Relaxed structures: Hf3ZrO

The amount of N in Hf3ZrO was varied, by putting it in place of one O atom in cells of 40 and 20 atoms. In each cell the atoms and the lattice relaxed.

Hf3ZrO (Pm-3m), relaxed in BEEF-vdW (VASP):
{"group": "Pm-3m", "cell": {"a": 4.521}, "sites": [["Hf", "3c", 0, 0.5, 0.5], ["O", "1b", 0.5, 0.5, 0.5], ["Zr", "1a", 0, 0, 0]]}

Hf3ZrO (Pm-3m), relaxed in LDA (Quantum ESPRESSO):
{"group": "Pm-3m", "cell": {"a": 4.416}, "sites": [["Hf", "3c", 0, 0.5, 0.5], ["O", "1b", 0.5, 0.5, 0.5], ["Zr", "1a", 0, 0, 0]]}

Hf3ZrO (Pm-3m), relaxed in r2SCAN+rVV10 (our DFT code):
{"group": "Pm-3m", "cell": {"a": 4.492}, "sites": [["Hf", "3c", 0, 0.5, 0.5], ["O", "1b", 0.5, 0.5, 0.5], ["Zr", "1a", 0, 0, 0]]}

Hf3ZrO (Pm-3m), relaxed in HSE12 (our DFT code):
{"group": "Pm-3m", "cell": {"a": 4.521}, "sites": [["Hf", "3c", 0, 0.5, 0.5], ["O", "1b", 0.5, 0.5, 0.5], ["Zr", "1a", 0, 0, 0]]}

N substituting for O in Hf3ZrO (Pm-3m), 12.5% N, relaxed in r2SCAN (our DFT code):
{"group": "Pm-3m", "cell": {"a": 9.017}, "sites": [["Hf", "6e", 0, 0, 0.2474], ["Hf", "6f", 0.2502, 0.5, 0.5], ["Hf", "12h", 0, 0.2497, 0.5], ["N", "1a", 0, 0, 0], ["O", "1b", 0.5, 0.5, 0.5], ["O", "3c", 0, 0.5, 0.5], ["O", "3d", 0, 0, 0.5], ["Zr", "8g", 0.2512, 0.2512, 0.2512]]}

N substituting for O in Hf3ZrO (Pm-3m), 12.5% N, relaxed in PBEsol (our DFT code):
{"group": "Pm-3m", "cell": {"a": 8.933}, "sites": [["Hf", "6e", 0, 0, 0.2474], ["Hf", "6f", 0.2501, 0.5, 0.5], ["Hf", "12h", 0, 0.2497, 0.5], ["N", "1a", 0, 0, 0], ["O", "1b", 0.5, 0.5, 0.5], ["O", "3c", 0, 0.5, 0.5], ["O", "3d", 0, 0, 0.5], ["Zr", "8g", 0.2512, 0.2512, 0.2512]]}

N substituting for O in Hf3ZrO (Pm-3m), 12.5% N, relaxed in BEEF-vdW (VASP):
{"group": "Pm-3m", "cell": {"a": 9.045}, "sites": [["Hf", "6e", 0, 0, 0.247], ["Hf", "6f", 0.2501, 0.5, 0.5], ["Hf", "12h", 0, 0.2496, 0.5], ["N", "1a", 0, 0, 0], ["O", "1b", 0.5, 0.5, 0.5], ["O", "3c", 0, 0.5, 0.5], ["O", "3d", 0, 0, 0.5], ["Zr", "8g", 0.2511, 0.2511, 0.2511]]}

N substituting for O in Hf3ZrO (Pm-3m), 12.5% N, relaxed in r2SCAN+rVV10 (our DFT code):
{"group": "Pm-3m", "cell": {"a": 8.987}, "sites": [["Hf", "6e", 0, 0, 0.2476], ["Hf", "6f", 0.2502, 0.5, 0.5], ["Hf", "12h", 0, 0.2497, 0.5], ["N", "1a", 0, 0, 0], ["O", "1b", 0.5, 0.5, 0.5], ["O", "3c", 0, 0.5, 0.5], ["O", "3d", 0, 0, 0.5], ["Zr", "8g", 0.2512, 0.2512, 0.2512]]}

N substituting for O in Hf3ZrO (Pm-3m), 12.5% N, relaxed in HSE06 (our DFT code):
{"group": "Pm-3m", "cell": {"a": 9.038}, "sites": [["Hf", "6e", 0, 0, 0.2473], ["Hf", "6f", 0.2503, 0.5, 0.5], ["Hf", "12h", 0, 0.2497, 0.5], ["N", "1a", 0, 0, 0], ["O", "1b", 0.5, 0.5, 0.5], ["O", "3c", 0, 0.5, 0.5], ["O", "3d", 0, 0, 0.5], ["Zr", "8g", 0.2511, 0.2511, 0.2511]]}

N substituting for O in Hf3ZrO (Pm-3m), 12.5% N, relaxed in HSE12 (our DFT code):
{"group": "Pm-3m", "cell": {"a": 9.043}, "sites": [["Hf", "6e", 0, 0, 0.2474], ["Hf", "6f", 0.2503, 0.5, 0.5], ["Hf", "12h", 0, 0.2498, 0.5], ["N", "1a", 0, 0, 0], ["O", "1b", 0.5, 0.5, 0.5], ["O", "3c", 0, 0.5, 0.5], ["O", "3d", 0, 0, 0.5], ["Zr", "8g", 0.2511, 0.2511, 0.2511]]}

N substituting for O in Hf3ZrO (Pm-3m), 25% N, relaxed in r2SCAN (our DFT code):
{"group": "Im-3m", "cell": {"a": 9.02}, "sites": [["Hf", "12d", 0, 0.25, 0.5], ["Hf", "12e", 0, 0, 0.2471], ["N", "2a", 0, 0, 0], ["O", "6b", 0, 0, 0.5], ["Zr", "8c", 0.25, 0.25, 0.25]]}

N substituting for O in Hf3ZrO (Pm-3m), 25% N, relaxed in PBEsol (our DFT code):
{"group": "Im-3m", "cell": {"a": 8.93}, "sites": [["Hf", "12d", 0, 0.25, 0.5], ["Hf", "12e", 0, 0, 0.2473], ["N", "2a", 0, 0, 0], ["O", "6b", 0, 0, 0.5], ["Zr", "8c", 0.25, 0.25, 0.25]]}

N substituting for O in Hf3ZrO (Pm-3m), 25% N, relaxed in BEEF-vdW (VASP):
{"group": "Im-3m", "cell": {"a": 9.044}, "sites": [["Hf", "12d", 0, 0.25, 0.5], ["Hf", "12e", 0, 0, 0.2467], ["N", "2a", 0, 0, 0], ["O", "6b", 0, 0, 0.5], ["Zr", "8c", 0.25, 0.25, 0.25]]}

N substituting for O in Hf3ZrO (Pm-3m), 25% N, relaxed in LDA (Quantum ESPRESSO):
{"group": "Im-3m", "cell": {"a": 8.835}, "sites": [["Hf", "12d", 0, 0.25, 0.5], ["Hf", "12e", 0, 0, 0.2477], ["N", "2a", 0, 0, 0], ["O", "6b", 0, 0, 0.5], ["Zr", "8c", 0.25, 0.25, 0.25]]}

N substituting for O in Hf3ZrO (Pm-3m), 25% N, relaxed in r2SCAN+rVV10 (our DFT code):
{"group": "Im-3m", "cell": {"a": 8.991}, "sites": [["Hf", "12d", 0, 0.25, 0.5], ["Hf", "12e", 0, 0, 0.2473], ["N", "2a", 0, 0, 0], ["O", "6b", 0, 0, 0.5], ["Zr", "8c", 0.25, 0.25, 0.25]]}

N substituting for O in Hf3ZrO (Pm-3m), 25% N, relaxed in HSE06 (our DFT code):
{"group": "Im-3m", "cell": {"a": 9.04}, "sites": [["Hf", "12d", 0, 0.25, 0.5], ["Hf", "12e", 0, 0, 0.247], ["N", "2a", 0, 0, 0], ["O", "6b", 0, 0, 0.5], ["Zr", "8c", 0.25, 0.25, 0.25]]}

N substituting for O in Hf3ZrO (Pm-3m), 25% N, relaxed in HSE12 (our DFT code):
{"group": "Im-3m", "cell": {"a": 9.043}, "sites": [["Hf", "12d", 0, 0.25, 0.5], ["Hf", "12e", 0, 0, 0.2471], ["N", "2a", 0, 0, 0], ["O", "6b", 0, 0, 0.5], ["Zr", "8c", 0.25, 0.25, 0.25]]}
